Relaxed structures: Zr2Ga

In Zr2Ga, one Ga atom in 8 was replaced by Si or Zn. All runs used one cell of 24 atoms, in which the atoms and the lattice relaxed.

Zr2Ga (I4/mcm), relaxed in PBEsol (GPAW):
{"group": "I4/mcm", "cell": {"a": 6.623, "c": 5.399}, "sites": [["Ga", "4a", 0, 0, 0.25], ["Zr", "8h", 0.153, 0.347, 0]]}

Zr2Ga (I4/mcm), relaxed in MS2 (GPAW):
{"group": "I4/mcm", "cell": {"a": 6.671, "c": 5.416}, "sites": [["Ga", "4a", 0, 0, 0.25], ["Zr", "8h", 0.154, 0.346, 0]]}

Si substituting for Ga in Zr2Ga (I4/mcm), 1 in 8, relaxed in PBEsol (GPAW):
{"group": "I422", "cell": {"a": 9.341, "c": 10.792}, "sites": [["Ga", "2b", 0, 0, 0.5], ["Ga", "4c", 0, 0.5, 0], ["Ga", "4d", 0, 0.5, 0.25], ["Ga", "4e", 0, 0, 0.25], ["Si", "2a", 0, 0, 0], ["Zr", "16k", 0.0956, 0.2478, 0.8773], ["Zr", "16k", 0.0972, 0.25, 0.376]]}

Zn substituting for Ga in Zr2Ga (I4/mcm), 1 in 8, relaxed in PBEsol (GPAW):
{"group": "I422", "cell": {"a": 9.379, "c": 10.746}, "sites": [["Ga", "2b", 0, 0, 0.5], ["Ga", "4c", 0, 0.5, 0], ["Ga", "4d", 0, 0.5, 0.25], ["Ga", "4e", 0, 0, 0.2488], ["Zn", "2a", 0, 0, 0], ["Zr", "16k", 0.097, 0.2502, 0.8746], ["Zr", "16k", 0.0975, 0.2498, 0.3747]]}

Zn substituting for Ga in Zr2Ga (I4/mcm), 1 in 8, relaxed in MS2 (GPAW):
{"group": "I422", "cell": {"a": 9.437, "c": 10.807}, "sites": [["Ga", "2b", 0, 0, 0.5], ["Ga", "4c", 0, 0.5, 0], ["Ga", "4d", 0, 0.5, 0.25], ["Ga", "4e", 0, 0, 0.2489], ["Zn", "2a", 0, 0, 0], ["Zr", "16k", 0.096, 0.2502, 0.8748], ["Zr", "16k", 0.0963, 0.2498, 0.375]]}
